Relaxed structures: Ge2PbC3

One point defect at a time was put into Ge2PbC3: C vacancy (site 2 of 3); Ge vacancy (site 1 of 2); O interstitial. The perfect cell has 24 atoms. Its lattice was held, and the atoms relaxed.

A neutral C vacancy (site 2 of 3) in Ge2PbC3 (P3m1), 24-atom cell, relaxed in r2SCAN (VASP):
{"group": "P3m1", "cell": {"a": 6.791, "c": 8.669}, "sites": [["C", "1a", 0, 0, 0.9091], ["C", "1b", "1/3", "2/3", 0.3284], ["C", "3d", 0.3353, 0.1677, 0.3204], ["C", "3d", 0.5006, 0.0012, 0.8844], ["C", "3d", 0.5018, 0.0036, 0.716], ["Ge", "1c", "2/3", "1/3", 0.2547], ["Ge", "1c", "2/3", "1/3", 0.9715], ["Ge", "3d", 0.1636, 0.3271, 0.9699], ["Ge", "3d", 0.1669, 0.3339, 0.2555], ["Pb", "1b", "1/3", "2/3", 0.5937], ["Pb", "3d", 0.3054, 0.1527, 0.5966]]}

A neutral C vacancy (site 2 of 3) in Ge2PbC3 (P3m1), 24-atom cell, relaxed in PBEsol (GPAW):
{"group": "P3m1", "cell": {"a": 6.757, "c": 8.659}, "sites": [["C", "1b", "1/3", "2/3", 0.9054], ["C", "1c", "2/3", "1/3", 0.3303], ["C", "3d", 0.1658, 0.3316, 0.3224], ["C", "3d", 0.33, 0.165, 0.7154], ["C", "3d", 0.3324, 0.1662, 0.8835], ["Ge", "1a", 0, 0, 0.2556], ["Ge", "1a", 0, 0, 0.9715], ["Ge", "3d", 0.0052, 0.5026, 0.9694], ["Ge", "3d", 0.5004, 0.0007, 0.2563], ["Pb", "1c", "2/3", "1/3", 0.5933], ["Pb", "3d", 0.1806, 0.3612, 0.5964]]}

A neutral Ge vacancy (site 1 of 2) in Ge2PbC3 (P3m1), 24-atom cell, relaxed in r2SCAN (VASP):
{"group": "P3m1", "cell": {"a": 6.791, "c": 8.669}, "sites": [["C", "1b", "1/3", "2/3", 0.7155], ["C", "1b", "1/3", "2/3", 0.8889], ["C", "1c", "2/3", "1/3", 0.3114], ["C", "3d", 0.164, 0.3279, 0.3236], ["C", "3d", 0.3324, 0.1662, 0.7309], ["C", "3d", 0.3793, 0.1896, 0.8855], ["Ge", "1a", 0, 0, 0.2304], ["Ge", "3d", 0.003, 0.5015, 0.2556], ["Ge", "3d", 0.0044, 0.5022, 0.9741], ["Pb", "1c", "2/3", "1/3", 0.5832], ["Pb", "3d", 0.1674, 0.3348, 0.5969]]}

A neutral Ge vacancy (site 1 of 2) in Ge2PbC3 (P3m1), 24-atom cell, relaxed in PBEsol (GPAW):
{"group": "P3m1", "cell": {"a": 6.757, "c": 8.659}, "sites": [["C", "1b", "1/3", "2/3", 0.7152], ["C", "1b", "1/3", "2/3", 0.8876], ["C", "1c", "2/3", "1/3", 0.3133], ["C", "3d", 0.1638, 0.3276, 0.3259], ["C", "3d", 0.3338, 0.1669, 0.729], ["C", "3d", 0.3778, 0.1889, 0.8846], ["Ge", "1a", 0, 0, 0.2307], ["Ge", "3d", 0.0037, 0.5018, 0.2569], ["Ge", "3d", 0.0049, 0.5024, 0.9742], ["Pb", "1c", "2/3", "1/3", 0.5826], ["Pb", "3d", 0.1671, 0.3342, 0.596]]}

A neutral O interstitial in Ge2PbC3 (P3m1), 24-atom cell, relaxed in r2SCAN (VASP):
25
Lattice="6.7908 0 0 -3.3954 5.881 0 0 0 8.6687" pbc="T T T"
O 3.395 0.543 1.028
Ge 1.716 2.898 2.286
Ge 5.075 2.898 2.286
Ge 3.395 5.857 2.262
Ge 3.395 0.013 2.668
C 0 1.936 2.861
C -1.716 4.851 2.936
C 1.716 4.851 2.936
C 3.395 2.012 3.075
Pb 0 2.055 5.124
Pb -1.741 4.908 5.23
Pb 1.741 4.908 5.23
Pb 3.395 2.012 5.286
C 1.634 1.024 6.115
C 5.157 1.024 6.115
C 0 3.978 6.234
C 3.395 3.931 6.3
C 1.683 0.904 7.616
C 5.108 0.904 7.616
C 0 3.808 7.77
C 3.395 3.862 7.815
Ge 0 5.792 8.091
Ge 3.395 5.824 8.434
Ge 1.719 2.831 8.468
Ge 5.072 2.831 8.468

A neutral O interstitial in Ge2PbC3 (P3m1), 24-atom cell, relaxed in PBEsol (GPAW):
25
Lattice="6.7575 0 0 -3.3787 5.8521 0 0 0 8.6589" pbc="T T T"
O 3.379 0.621 1.018
Ge 1.712 2.88 2.285
Ge 5.045 2.88 2.285
Ge 3.379 5.825 2.26
Ge 3.379 0.015 2.667
C 0 1.925 2.867
C -1.71 4.824 2.932
C 1.71 4.824 2.932
C 3.379 2.006 3.086
Pb 0 2.068 5.113
Pb -1.732 4.891 5.215
Pb 1.732 4.891 5.215
Pb 3.379 2.003 5.28
C 1.619 1.025 6.108
C 5.139 1.025 6.108
C 3.379 3.915 6.296
C 0 3.981 6.253
C 1.669 0.887 7.595
C 5.088 0.887 7.595
C 0 3.76 7.77
C 3.379 3.831 7.798
Ge 0 5.743 8.075
Ge 3.379 5.788 8.422
Ge 1.714 2.791 8.463
Ge 5.044 2.791 8.463
